Ti2ZrMoC4 (Pmmm)

The starting structure is that of HfZrC2 (P4/mmm), with Hf replaced by Ti and half of the Zr replaced by Mo in one ordered arrangement.

We optimised the atoms and lattice with plane-wave r2SCAN in our DFT code, keeping the symmetry. We then ran the hybrid HSE06 (our DFT code) on the result. For comparison we relaxed it with PBEsol (our DFT code) and the machine-learned potential PET-OMat-S.

Computing times, on virtual CPUs of a shared Intel Xeon server
Method | k-points | One run
r2SCAN (our DFT code) | 13×9×6 | 86 s on 1 CPU
r2SCAN (GPAW) | 13×9×6 | not given
PBEsol (our DFT code) | 13×9×6 | 85 s on 1 CPU
r2SCAN+SOC (our DFT code) | 13×9×6 | 1.7 min on 2 CPUs
HSE06 (our DFT code) | 11×7×5 | 68 s on 4 CPUs
HISS (our DFT code) | 11×7×5 | 80 s on 4 CPUs
PET-OMat-S | n/a | under 1 s on 1 CPU
PBEsol+DMFT (w2dynamics) | 12×8×6 | not given
One run is the wall time to compute the 8-atom cell from scratch, at fixed geometry with those k-points, plus any analysis of its bands, orbitals and charges, which differs between methods. DMFT's k-points and times are for primitive cells, which can have fewer atoms, and one run covers its bands and all the iterations of its loop.

The formation energy's elemental references include diamond-cubic C. HSE06 tends to make a metal's bands too wide and its moments too large, so a GGA is often nearer to measurement. The density of states is a broadened average over interpolated bands, and can be 20% or more from the value at the Fermi level itself.

The crystal is orthorhombic (Pmmm). Its primitive cell in POSCAR format:
Ti2ZrMoC4
1.0
3.1245 0 0
0 4.4309 0
0 0 6.2902
C Ti Zr Mo
4 2 1 1
Direct
0 0.5 0.7383
0.5 0 0
0 0.5 0.2617
0.5 0 0.5
0 0 0.7449
0 0 0.2551
0.5 0.5 0
0.5 0.5 0.5

Formation energy (eV/atom): r2SCAN gives −0.768, PBEsol gives −0.688, PET-OMat-S gives −0.657
Volume per atom (Å³): r2SCAN gives 10.89, PBEsol gives 10.64, PET-OMat-S gives 10.92
Bulk modulus (GPa): PBEsol gives 281, PET-OMat-S gives 261
Density of states at E_F (states/eV per atom): r2SCAN gives 0.37, HSE06 gives 0.30, PBEsol gives 0.38
Shear modulus (GPa): PBEsol gives 195, PET-OMat-S gives 166
Debye temperature from elasticity (K): PBEsol gives 823, PET-OMat-S gives 763
Highest phonon at Γ (cm⁻¹): PBEsol gives 708, PET-OMat-S gives 677

It has no band gap in r2SCAN. It has none in HSE06 or HISS either. Dynamical mean-field theory (PBEsol+DMFT in w2dynamics; U = 3.2 eV and J = 0.53 eV on Mo d; U = 3.7 eV and J = 0.57 eV on Ti d) describes the paramagnet at 600 K. Such results depend on U and J. The paramagnet is a Fermi liquid. It has a mass enhancement of 1.1 and no large unscreened d moment.

At 0 K, PET-OMat-S finds it unstable, with imaginary vibration in a supercell of 32 atoms (down to 105i cm⁻¹).